Crystal record: ZnAl2O4 (P-42m)

ZnAl2O4 was derived from CdGa2O4 (P-42m) by replacing Ga by Al, then replacing Cd by Zn.

How was it computed?
Structure relaxed by PBEsol in the program VASP. Also run on that structure: G0W0@r2SCAN (VASP). Relaxed separately: the machine-learned potential MACE-MPA-0.

Computing times, on virtual CPUs of a shared Intel Xeon server
Method | k-points | One run
PBEsol (VASP) | 9×9×8 | 64 s on 1 CPU
MS-PBEl (VASP) | 9×9×8 | 3.7 min on 2 CPUs
HSE06 (VASP) | 8×8×8 | 8.1 min on 16 CPUs
G0W0@r2SCAN (VASP) | 4×4×4 | 18 min on 16 CPUs
QSGW (VASP) | 2×2×2 | 13 min on 8 CPUs
RPA@r2SCAN (VASP) | n/a | 48 min on 8 CPUs
G0W0+BSE (VASP) | 6×6×5 | 8.9 min on 16 CPUs
MACE-MPA-0 | n/a | under 1 s on 1 CPU
One run is the wall time to compute the 7-atom cell from scratch, at fixed geometry with those k-points, plus any analysis of its bands, orbitals and charges, which differs between methods. HSE06 (VASP) takes its exact exchange from every second k-point along each axis. The time of a method with +BSE in its name includes its semilocal bands and screening, but not the run whose gap it borrows. The RPA's time for a cell covers about twenty starts of its program, on the primitive cell and several k-meshes, which count as one run.

The G0W0@r2SCAN gap is rough, as its basis and k-mesh aren't fully converged.

What does the calculation predict?
Band gap (eV): PBEsol gives 3.03, G0W0@r2SCAN gives 5.87
Formation energy (eV/atom): PBEsol gives −2.511, MACE-MPA-0 gives −2.607
Volume per atom (Å³): PBEsol gives 11.70, MACE-MPA-0 gives 12.13
Bulk modulus (GPa): PBEsol gives 119, MACE-MPA-0 gives 111
Shear modulus (GPa): PBEsol gives 52, MACE-MPA-0 gives 53

In PBEsol the gap is indirect; the valence edge is mainly O p; the conduction edge is mainly O s and Zn s. QSGW tends to overestimate gaps. The self-consistent QSGW in the program VASP gives a band gap of 7.27 eV. Excitons were added by the Bethe-Salpeter equation (G0W0+BSE, in VASP), on r2SCAN bands moved rigidly to the gap of G0W0@r2SCAN. The equation's k-mesh and limited bands can put its refractive index 5% off, or 10% near the absorption edge. Too narrow a borrowed gap puts the excitons too low by as much, and an index too high. In G0W0+BSE, the mean refractive index at 589 nm is 1.74.

What has been measured?
A sample of this composition has been made, with a cell that fits Fd-3m (Tangcharoen et al., 2019).

What is known of its stability?
At 0 K, PBEsol finds no imaginary vibration at the zone centre. The RPA's numerical error is about 5 meV per atom in a crystal with a clear gap and 15 in one without, or at times three times that, so it doesn't resolve smaller differences. In RPA@r2SCAN (VASP), at the PBEsol geometry and so with some strain energy, this crystal's formation energy from the elements is −2.772 eV/atom.

Where are the atoms?
{"space_group": "P-42m (No. 111)", "abc_angstrom": [4.254, 4.254, 4.526], "angles": [90, 90, 90], "sites": [["O", "4n", 0.2452, 0.2452, 0.2892], ["Al", "2f", 0, 0.5, 0.5], ["Zn", "1a", 0, 0, 0]]}

Al has 4 O at 1.78 Å; Zn has 4 O at 1.97 Å.